Relaxed structures: SiGe

One point defect at a time was put into SiGe: Si vacancy (site 3 of 6); Ge vacancy (site 1 of 6). The perfect cell has 36 atoms. Its lattice was held, and the atoms relaxed.

SiGe (P3m1), relaxed in PBEsol (GPAW):
{"group": "P3m1", "cell": {"a": 3.933, "c": 19.212}, "sites": [["Ge", "1a", 0, 0, 0.2489], ["Ge", "1a", 0, 0, 0.7493], ["Ge", "1b", "1/3", "2/3", 0.0827], ["Ge", "1b", "1/3", "2/3", 0.9545], ["Ge", "1c", "2/3", "1/3", 0.2935], ["Ge", "1c", "2/3", "1/3", 0.4212], ["Si", "1a", 0, 0, 0.124], ["Si", "1a", 0, 0, 0.6239], ["Si", "1b", "1/3", "2/3", 0.4628], ["Si", "1b", "1/3", "2/3", 0.5852], ["Si", "1c", "2/3", "1/3", 0.791], ["Si", "1c", "2/3", "1/3", 0.913]]}

A neutral Si vacancy (site 3 of 6) in SiGe (P3m1), 36-atom cell, relaxed in PBEsol (GPAW):
{"group": "P31m", "cell": {"a": 6.813, "c": 19.212}, "sites": [["Ge", "1a", 0, 0, 0.0497], ["Ge", "1a", 0, 0, 0.9193], ["Ge", "2b", "1/3", "2/3", 0.0495], ["Ge", "2b", "1/3", "2/3", 0.9199], ["Ge", "3c", 0, 0.2893, 0.5707], ["Ge", "3c", 0, 0.3283, 0.7012], ["Ge", "3c", 0, 0.6658, 0.7499], ["Ge", "3c", 0, 0.6711, 0.2594], ["Si", "1a", 0, 0, 0.4367], ["Si", "2b", "1/3", "2/3", 0.4215], ["Si", "2b", "1/3", "2/3", 0.5435], ["Si", "3c", 0, 0.3342, 0.0927], ["Si", "3c", 0, 0.3354, 0.2163], ["Si", "3c", 0, 0.6653, 0.8764], ["Si", "3c", 0, 0.6728, 0.3868]]}

A neutral Ge vacancy (site 1 of 6) in SiGe (P3m1), 36-atom cell, relaxed in PBEsol (GPAW):
{"group": "P31m", "cell": {"a": 6.813, "c": 19.212}, "sites": [["Ge", "1a", 0, 0, 0.7514], ["Ge", "2b", "1/3", "2/3", 0.2477], ["Ge", "2b", "1/3", "2/3", 0.7515], ["Ge", "3c", 0, 0.3351, 0.9221], ["Ge", "3c", 0, 0.3362, 0.0527], ["Ge", "3c", 0, 0.6638, 0.5738], ["Ge", "3c", 0, 0.6657, 0.7038], ["Si", "1a", 0, 0, 0.3493], ["Si", "1a", 0, 0, 0.879], ["Si", "2b", "1/3", "2/3", 0.3728], ["Si", "2b", "1/3", "2/3", 0.8781], ["Si", "3c", 0, 0.3242, 0.4055], ["Si", "3c", 0, 0.3276, 0.5302], ["Si", "3c", 0, 0.6742, 0.0971], ["Si", "3c", 0, 0.7129, 0.2214]]}
